Relaxed structures: K2AgSb

In K2AgSb, one Ag atom in 8 was replaced by Zn or Cd. All runs used one cell of 32 atoms, in which the atoms and the lattice relaxed.

K2AgSb (Cmcm), relaxed in r2SCAN:
{"group": "Cmcm", "cell": {"a": 10.471, "b": 8.359, "c": 6.27}, "sites": [["Ag", "4b", 0, 0.5, 0], ["K", "8g", 0.1712, 0.1473, 0.25], ["Sb", "4c", 0, 0.2369, 0.75]]}

K2AgSb (Cmcm), relaxed in r2SCAN+D4:
{"group": "Cmcm", "cell": {"a": 10.403, "b": 8.331, "c": 6.232}, "sites": [["Ag", "4b", 0, 0.5, 0], ["K", "8g", 0.1715, 0.1467, 0.25], ["Sb", "4c", 0, 0.2357, 0.75]]}

Zn substituting for Ag in K2AgSb (Cmcm), 1 in 8, relaxed in r2SCAN:
{"group": "C2/m", "cell": {"a": 12.492, "b": 21.005, "c": 10.41, "beta": 126.45}, "sites": [["Ag", "2d", 0, 0.5, 0.5], ["Ag", "4e", 0.25, 0.25, 0], ["Ag", "4g", 0, 0.2487, 0], ["Ag", "4i", 0.2488, 0, 0.5094], ["K", "8j", 0.0505, 0.1662, 0.3521], ["K", "8j", 0.0528, 0.3367, 0.3549], ["K", "8j", 0.1944, 0.4134, 0.1425], ["K", "8j", 0.2014, 0.0859, 0.1514], ["Sb", "4i", 0.0069, 0.5, 0.7637], ["Sb", "4i", 0.0082, 0, 0.7535], ["Sb", "8j", 0.244, 0.2503, 0.7367], ["Zn", "2c", 0, 0, 0.5]]}

Zn substituting for Ag in K2AgSb (Cmcm), 1 in 8, relaxed in PBEsol:
{"group": "C2/m", "cell": {"a": 12.342, "b": 20.864, "c": 10.278, "beta": 126.53}, "sites": [["Ag", "2d", 0, 0.5, 0.5], ["Ag", "4e", 0.25, 0.25, 0], ["Ag", "4g", 0, 0.249, 0], ["Ag", "4i", 0.2494, 0, 0.5072], ["K", "8j", 0.0497, 0.1659, 0.3503], ["K", "8j", 0.0521, 0.337, 0.3535], ["K", "8j", 0.1949, 0.4129, 0.1434], ["K", "8j", 0.2017, 0.0864, 0.1518], ["Sb", "4i", 0.0075, 0.5, 0.7653], ["Sb", "4i", 0.0089, 0, 0.7559], ["Sb", "8j", 0.2432, 0.2502, 0.7352], ["Zn", "2c", 0, 0, 0.5]]}

Zn substituting for Ag in K2AgSb (Cmcm), 1 in 8, relaxed in r2SCAN+D4:
{"group": "C2/m", "cell": {"a": 12.414, "b": 20.867, "c": 10.366, "beta": 126.37}, "sites": [["Ag", "2d", 0, 0.5, 0.5], ["Ag", "4e", 0.25, 0.25, 0], ["Ag", "4g", 0, 0.2487, 0], ["Ag", "4i", 0.2484, 0, 0.5098], ["K", "8j", 0.051, 0.166, 0.353], ["K", "8j", 0.053, 0.3368, 0.3554], ["K", "8j", 0.1942, 0.4132, 0.1417], ["K", "8j", 0.2008, 0.0859, 0.1509], ["Sb", "4i", 0.0074, 0.5, 0.7647], ["Sb", "4i", 0.0089, 0, 0.755], ["Sb", "8j", 0.2434, 0.2503, 0.7355], ["Zn", "2c", 0, 0, 0.5]]}

Cd substituting for Ag in K2AgSb (Cmcm), 1 in 8, spin-polarized, relaxed in r2SCAN:
{"group": "C2/m", "cell": {"a": 12.504, "b": 20.995, "c": 10.488, "beta": 126.58}, "sites": [["Ag", "2c", 0, 0, 0.5], ["Ag", "4e", 0.25, 0.25, 0], ["Ag", "4g", 0, 0.2505, 0], ["Ag", "4i", 0.2478, 0.5, 0.5023], ["Cd", "2d", 0, 0.5, 0.5], ["K", "8j", 0.0507, 0.3342, 0.35], ["K", "8j", 0.0543, 0.1637, 0.3562], ["K", "8j", 0.1936, 0.0865, 0.1396], ["K", "8j", 0.2028, 0.4133, 0.1512], ["Sb", "4i", 0.0042, 0, 0.7604], ["Sb", "4i", 0.0073, 0.5, 0.768], ["Sb", "8j", 0.2435, 0.2507, 0.7377]]}

Cd substituting for Ag in K2AgSb (Cmcm), 1 in 8, spin-polarized, relaxed in PBEsol:
{"group": "C2/m", "cell": {"a": 12.367, "b": 20.864, "c": 10.346, "beta": 126.69}, "sites": [["Ag", "2d", 0, 0.5, 0.5], ["Ag", "4e", 0.25, 0.25, 0], ["Ag", "4g", 0, 0.2496, 0], ["Ag", "4i", 0.2478, 0, 0.5013], ["Cd", "2c", 0, 0, 0.5], ["K", "8j", 0.0499, 0.1655, 0.3485], ["K", "8j", 0.0535, 0.3365, 0.3545], ["K", "8j", 0.194, 0.413, 0.1404], ["K", "8j", 0.2034, 0.0872, 0.1525], ["Sb", "4i", 0.0047, 0.5, 0.7618], ["Sb", "4i", 0.0082, 0, 0.77], ["Sb", "8j", 0.2428, 0.2493, 0.7361]]}

Cd substituting for Ag in K2AgSb (Cmcm), 1 in 8, spin-polarized, relaxed in r2SCAN+D4:
{"group": "C2/m", "cell": {"a": 12.435, "b": 20.856, "c": 10.442, "beta": 126.54}, "sites": [["Ag", "2d", 0, 0.5, 0.5], ["Ag", "4e", 0.25, 0.25, 0], ["Ag", "4g", 0, 0.2505, 0], ["Ag", "4i", 0.2456, 0, 0.4979], ["Cd", "2c", 0, 0, 0.5], ["K", "8j", 0.0517, 0.4132, 0.8493], ["K", "8j", 0.0544, 0.0867, 0.861], ["K", "8j", 0.1978, 0.3363, 0.6434], ["K", "8j", 0.2004, 0.1656, 0.6492], ["Sb", "4i", 0.2384, 0.5, 0.2305], ["Sb", "4i", 0.2433, 0, 0.2386], ["Sb", "8j", 0.0064, 0.2493, 0.2635]]}
